Crystal record: HfNbRuN3 (P3m1)

This crystal was modelled from HfTiMoN3 (P3m1; itself made from TiN by substitution) by replacing Mo by Ru, then replacing Ti by Nb.

Method
Structure relaxed by PBEsol in the program VASP. Relaxed separately: the machine-learned potential PET-OMat-S.

Computing times, on virtual CPUs of a shared server
Method | k-points | One run
PBEsol (VASP) | 13×13×5 | 3.4 min on 1 CPU
rSCAN (VASP) | 13×13×5 | 6.9 min on 2 CPUs
PET-OMat-S | n/a | under 1 s on 1 CPU
One run is the wall time to compute the 6-atom cell from scratch, at fixed geometry with those k-points, plus any analysis of its bands, orbitals and charges, which differs between methods.

A machine-learned potential finds that this structure, once disturbed, distorts and gains at least 12 meV per atom. The density of states is a broadened average over interpolated bands, and can be 20% or more from the value at the Fermi level itself.

Structure
The crystal is trigonal (P3m1). Its primitive cell in fractional coordinates:
a, b, c = 3.195, 3.195, 7.033 Å; α, β, γ = 90°, 90°, 120°
N 0 0 0.5009
N 0.6667 0.3333 0.1478
N 0.3333 0.6667 0.855
Nb 0.6667 0.3333 0.6773
Ru 0 0 0.9989
Hf 0.3333 0.6667 0.32

Stability
At 0 K, PET-OMat-S finds it unstable, with imaginary vibration in a supercell of 24 atoms (down to 191i cm⁻¹).

Properties
Formation energy (eV/atom): PBEsol gives −0.938, PET-OMat-S gives −0.754
Volume per atom (Å³): PBEsol gives 10.36, PET-OMat-S gives 10.80
Bulk modulus (GPa): PET-OMat-S gives 264
Density of states at E_F (states/eV per atom): PBEsol gives 0.34

It has no band gap in PBEsol, and the states at the Fermi level are mainly Nb d and Ru d.